Relaxed structures: RbLiBr2

Hydrostatic pressure was applied to RbLiBr2. The atoms and the lattice relaxed at each pressure.

RbLiBr2 (Immm), relaxed in WC (GPAW):
{"group": "Immm", "cell": {"a": 4.283, "b": 7.48, "c": 15.478}, "sites": [["Br", "4g", 0, 0.2596, 0], ["Br", "4j", 0, 0.5, 0.3064], ["Li", "4i", 0, 0, 0.1026], ["Rb", "4i", 0, 0, 0.3654]]}

RbLiBr2 (Immm), relaxed in r2SCAN+D3(BJ)-ATM (our DFT code):
{"group": "Immm", "cell": {"a": 4.267, "b": 7.456, "c": 15.487}, "sites": [["Br", "4g", 0, 0.257, 0], ["Br", "4j", 0, 0.5, 0.3071], ["Li", "4i", 0, 0, 0.1023], ["Rb", "4i", 0, 0, 0.3653]]}

RbLiBr2 (Immm), at 1.5 GPa, relaxed in r2SCAN (our DFT code):
{"group": "Immm", "cell": {"a": 4.194, "b": 7.3, "c": 15.298}, "sites": [["Br", "4g", 0, 0.2576, 0], ["Br", "4j", 0, 0.5, 0.3062], ["Li", "4i", 0, 0, 0.1031], ["Rb", "4i", 0, 0, 0.3653]]}

RbLiBr2 (Immm), at 1.5 GPa, relaxed in PBEsol (our DFT code):
{"group": "Immm", "cell": {"a": 4.155, "b": 7.21, "c": 15.14}, "sites": [["Br", "4g", 0, 0.2596, 0], ["Br", "4j", 0, 0.5, 0.3057], ["Li", "4i", 0, 0, 0.1032], ["Rb", "4i", 0, 0, 0.3651]]}

RbLiBr2 (Immm), at 1.5 GPa, relaxed in WC (GPAW):
{"group": "Immm", "cell": {"a": 4.171, "b": 7.234, "c": 15.189}, "sites": [["Br", "4g", 0, 0.2604, 0], ["Br", "4j", 0, 0.5, 0.3047], ["Li", "4i", 0, 0, 0.1038], ["Rb", "4i", 0, 0, 0.3655]]}

RbLiBr2 (Immm), at 1.5 GPa, relaxed in r2SCAN+D3(BJ)-ATM (our DFT code):
{"group": "Immm", "cell": {"a": 4.164, "b": 7.245, "c": 15.229}, "sites": [["Br", "4g", 0, 0.2577, 0], ["Br", "4j", 0, 0.5, 0.3059], ["Li", "4i", 0, 0, 0.1033], ["Rb", "4i", 0, 0, 0.3653]]}

RbLiBr2 (Immm), at 3 GPa, relaxed in r2SCAN (our DFT code):
{"group": "Immm", "cell": {"a": 4.109, "b": 7.135, "c": 15.107}, "sites": [["Br", "4g", 0, 0.2578, 0], ["Br", "4j", 0, 0.5, 0.3054], ["Li", "4i", 0, 0, 0.1038], ["Rb", "4i", 0, 0, 0.3653]]}

RbLiBr2 (Immm), at 3 GPa, relaxed in PBEsol (our DFT code):
{"group": "Immm", "cell": {"a": 4.07, "b": 7.042, "c": 14.956}, "sites": [["Br", "4g", 0, 0.2596, 0], ["Br", "4j", 0, 0.5, 0.3047], ["Li", "4i", 0, 0, 0.104], ["Rb", "4i", 0, 0, 0.3652]]}

RbLiBr2 (Immm), at 3 GPa, relaxed in WC (GPAW):
{"group": "Immm", "cell": {"a": 4.086, "b": 7.059, "c": 15.002}, "sites": [["Br", "4g", 0, 0.2604, 0], ["Br", "4j", 0, 0.5, 0.3036], ["Li", "4i", 0, 0, 0.1047], ["Rb", "4i", 0, 0, 0.3656]]}

RbLiBr2 (Immm), at 3 GPa, relaxed in r2SCAN+D3(BJ)-ATM (our DFT code):
{"group": "Immm", "cell": {"a": 4.082, "b": 7.088, "c": 15.053}, "sites": [["Br", "4g", 0, 0.2578, 0], ["Br", "4j", 0, 0.5, 0.3051], ["Li", "4i", 0, 0, 0.1039], ["Rb", "4i", 0, 0, 0.3653]]}

RbLiBr2 (Immm), at 4.5 GPa, relaxed in r2SCAN (our DFT code):
{"group": "Immm", "cell": {"a": 4.038, "b": 7.004, "c": 14.969}, "sites": [["Br", "4g", 0, 0.2578, 0], ["Br", "4j", 0, 0.5, 0.3048], ["Li", "4i", 0, 0, 0.1043], ["Rb", "4i", 0, 0, 0.3653]]}

RbLiBr2 (Immm), at 4.5 GPa, relaxed in PBEsol (our DFT code):
{"group": "Immm", "cell": {"a": 3.997, "b": 6.91, "c": 14.826}, "sites": [["Br", "4g", 0, 0.2595, 0], ["Br", "4j", 0, 0.5, 0.304], ["Li", "4i", 0, 0, 0.1046], ["Rb", "4i", 0, 0, 0.3652]]}

RbLiBr2 (Immm), at 4.5 GPa, relaxed in WC (GPAW):
{"group": "Immm", "cell": {"a": 4.013, "b": 6.922, "c": 14.873}, "sites": [["Br", "4g", 0, 0.2601, 0], ["Br", "4j", 0, 0.5, 0.3027], ["Li", "4i", 0, 0, 0.1054], ["Rb", "4i", 0, 0, 0.3657]]}

RbLiBr2 (Immm), at 4.5 GPa, relaxed in r2SCAN+D3(BJ)-ATM (our DFT code):
{"group": "Immm", "cell": {"a": 4.012, "b": 6.962, "c": 14.925}, "sites": [["Br", "4g", 0, 0.2577, 0], ["Br", "4j", 0, 0.5, 0.3045], ["Li", "4i", 0, 0, 0.1044], ["Rb", "4i", 0, 0, 0.3653]]}

RbLiBr2 (Immm), at 6 GPa, relaxed in r2SCAN (our DFT code):
{"group": "Immm", "cell": {"a": 3.974, "b": 6.894, "c": 14.867}, "sites": [["Br", "4g", 0, 0.2577, 0], ["Br", "4j", 0, 0.5, 0.3042], ["Li", "4i", 0, 0, 0.1046], ["Rb", "4i", 0, 0, 0.3652]]}

RbLiBr2 (Immm), at 6 GPa, relaxed in PBEsol (our DFT code):
{"group": "Immm", "cell": {"a": 3.933, "b": 6.799, "c": 14.733}, "sites": [["Br", "4g", 0, 0.2592, 0], ["Br", "4j", 0, 0.5, 0.3033], ["Li", "4i", 0, 0, 0.105], ["Rb", "4i", 0, 0, 0.3652]]}

RbLiBr2 (Immm), at 6 GPa, relaxed in WC (GPAW):
{"group": "Immm", "cell": {"a": 3.948, "b": 6.809, "c": 14.781}, "sites": [["Br", "4g", 0, 0.2597, 0], ["Br", "4j", 0, 0.5, 0.302], ["Li", "4i", 0, 0, 0.1059], ["Rb", "4i", 0, 0, 0.3657]]}

RbLiBr2 (Immm), at 6 GPa, relaxed in r2SCAN+D3(BJ)-ATM (our DFT code):
{"group": "Immm", "cell": {"a": 3.949, "b": 6.856, "c": 14.831}, "sites": [["Br", "4g", 0, 0.2576, 0], ["Br", "4j", 0, 0.5, 0.304], ["Li", "4i", 0, 0, 0.1047], ["Rb", "4i", 0, 0, 0.3652]]}
